Relaxed structures: TaRu2Al

Shear strain was applied to TaRu2Al between [100] and [001]. The strain is the decrease of the right angle between them, in hundredths of a radian. Only the atoms relaxed in the strained cells.

TaRu2Al (P4/mmm), relaxed in LDA (VASP):
{"group": "P4/mmm", "cell": {"a": 3.069, "c": 6.011}, "sites": [["Al", "1d", 0.5, 0.5, 0.5], ["Ru", "2g", 0, 0, 0.2554], ["Ta", "1c", 0.5, 0.5, 0]]}

TaRu2Al (P4/mmm), relaxed in vdW-DF-C09 (SIESTA):
{"group": "P4/mmm", "cell": {"a": 3.096, "c": 6.071}, "sites": [["Al", "1d", 0.5, 0.5, 0.5], ["Ru", "2g", 0, 0, 0.2536], ["Ta", "1c", 0.5, 0.5, 0]]}

TaRu2Al (P4/mmm), +1.8% shear strain between [100] and [001], relaxed in PBE (our DFT code):
{"group": "P2/m", "cell": {"a": 3.118, "b": 3.117, "c": 6.095, "beta": 91.03}, "sites": [["Al", "1h", 0.5, 0.5, 0.5], ["Ru", "2m", 0.0007, 0, 0.2548], ["Ta", "1e", 0.5, 0.5, 0]]}

TaRu2Al (P4/mmm), +1.8% shear strain between [100] and [001], relaxed in LDA (VASP):
{"group": "P2/m", "cell": {"a": 3.069, "b": 3.068, "c": 6.013, "beta": 91.03}, "sites": [["Al", "1h", 0.5, 0.5, 0.5], ["Ru", "2m", 0.0006, 0, 0.2554], ["Ta", "1e", 0.5, 0.5, 0]]}

TaRu2Al (P4/mmm), +1.8% shear strain between [100] and [001], relaxed in vdW-DF-C09 (SIESTA):
{"group": "P2/m", "cell": {"a": 3.097, "b": 3.097, "c": 6.069, "beta": 91.03}, "sites": [["Al", "1h", 0.5, 0.5, 0.5], ["Ru", "2m", 0.0007, 0, 0.2537], ["Ta", "1e", 0.5, 0.5, 0]]}

TaRu2Al (P4/mmm), +3.6% shear strain between [100] and [001], relaxed in PBE (our DFT code):
{"group": "P2/m", "cell": {"a": 3.118, "b": 3.117, "c": 6.095, "beta": 92.06}, "sites": [["Al", "1h", 0.5, 0.5, 0.5], ["Ru", "2m", 0.0013, 0, 0.2549], ["Ta", "1e", 0.5, 0.5, 0]]}

TaRu2Al (P4/mmm), +3.6% shear strain between [100] and [001], relaxed in LDA (VASP):
{"group": "P2/m", "cell": {"a": 3.069, "b": 3.068, "c": 6.014, "beta": 92.06}, "sites": [["Al", "1h", 0.5, 0.5, 0.5], ["Ru", "2m", 0.0011, 0, 0.2555], ["Ta", "1e", 0.5, 0.5, 0]]}

TaRu2Al (P4/mmm), +3.6% shear strain between [100] and [001], relaxed in vdW-DF-C09 (SIESTA):
{"group": "P2/m", "cell": {"a": 3.097, "b": 3.097, "c": 6.07, "beta": 92.06}, "sites": [["Al", "1h", 0.5, 0.5, 0.5], ["Ru", "2m", 0.0012, 0, 0.2537], ["Ta", "1e", 0.5, 0.5, 0]]}

TaRu2Al (P4/mmm), +5.4% shear strain between [100] and [001], relaxed in PBE (our DFT code):
{"group": "P2/m", "cell": {"a": 3.119, "b": 3.117, "c": 6.097, "beta": 93.09}, "sites": [["Al", "1h", 0.5, 0.5, 0.5], ["Ru", "2m", 0.0019, 0, 0.255], ["Ta", "1e", 0.5, 0.5, 0]]}

TaRu2Al (P4/mmm), +5.4% shear strain between [100] and [001], relaxed in LDA (VASP):
{"group": "P2/m", "cell": {"a": 3.07, "b": 3.068, "c": 6.015, "beta": 93.09}, "sites": [["Al", "1h", 0.5, 0.5, 0.5], ["Ru", "2m", 0.0016, 0, 0.2556], ["Ta", "1e", 0.5, 0.5, 0]]}

TaRu2Al (P4/mmm), +5.4% shear strain between [100] and [001], relaxed in r2SCAN (our DFT code):
{"group": "P2/m", "cell": {"a": 3.1, "b": 3.099, "c": 6.062, "beta": 93.09}, "sites": [["Al", "1h", 0.5, 0.5, 0.5], ["Ru", "2m", 0.0019, 0, 0.2542], ["Ta", "1e", 0.5, 0.5, 0]]}

TaRu2Al (P4/mmm), +5.4% shear strain between [100] and [001], relaxed in vdW-DF-C09 (SIESTA):
{"group": "P2/m", "cell": {"a": 3.098, "b": 3.097, "c": 6.071, "beta": 93.09}, "sites": [["Al", "1h", 0.5, 0.5, 0.5], ["Ru", "2m", 0.0018, 0, 0.2538], ["Ta", "1e", 0.5, 0.5, 0]]}
